Crystal record: ZnGa2Se3Te (C2)

ZnGa2Se3Te was built from MgGa2Se3Te (P1) by rearranging the Se and Te atoms into a pattern of space group C2, then replacing Mg by Zn.

How was it computed?
Structure relaxed by HSE06 in the program VASP. Also run on that structure: SCAN (GPAW). Relaxed separately: r2SCAN (VASP) and the machine-learned potential PET-OMat-S.

Computing times, on virtual CPUs of a shared Intel Xeon server
Method | k-points | One run
HSE06 (VASP) | 3×3×2 | not given
r2SCAN (VASP) | 4×4×3 | not given
SCAN (GPAW) | 4×4×3 | 10 min on 4 CPUs
TASK (GPAW) | 4×4×3 | 6.2 min on 2 CPUs
HSE12 (VASP) | 3×3×2 | not given
PET-OMat-S | n/a | under 1 s on 1 CPU
One run is the wall time to compute the 14-atom cell from scratch, at fixed geometry with those k-points, plus any analysis of its bands, orbitals and charges, which differs between methods. Semilocal runs correct the energies, forces and stresses of HSE06 (VASP) and HSE12 (VASP) for a coarse k-mesh, and a single run's time leaves them out.

Spin-orbit coupling is left out of the properties listed below, though the crystal holds Te. The HSE06 k-mesh is coarse, which can put its gap about 0.05 eV off.

What does the calculation predict?
Property | HSE06 | r2SCAN | PET-OMat-S | SCAN
Band gap (eV) | 1.87 | 1.40 | n/a | 1.31
Formation energy (eV/atom) | −0.686 | −0.672 | −0.562 | n/a
Volume per atom (Å³) | 26.07 | 25.86 | 26.76 | n/a
Bulk modulus (GPa) | n/a | n/a | 35 | n/a
Harmonic-mean electron mass (m_e) | 0.175 | 0.173 | n/a | 0.165
Harmonic-mean hole mass (m_e) | 0.34 | 0.33 | n/a | 0.32

In HSE06 the gap is direct in this ordered cell; the valence edge is mainly Te p and Se p.

What is known of its stability?
At 0 K, PET-OMat-S finds no imaginary vibration in a supercell of 56 atoms.

Where are the atoms?
The crystal is monoclinic, C2 (No. 5), with a = 7.994 Å, b = 11.180 Å, c = 8.166 Å, β = 90.3°. Its sites are Zn 2b (0, 0.0015, 1/2), 2a (0, 0.4966, 0); Ga 4c (0.248, 0.2564, 0.751), 2b (0, 0.4970, 1/2), 2a (0, 0.0038, 0); Se 4c (0.246, 0.3699, 0.497), 4c (0.256, 0.3720, 0.004), 4c (0.002, 0.1306, 0.245); Te 4c (0.471, 0.1398, 0.252).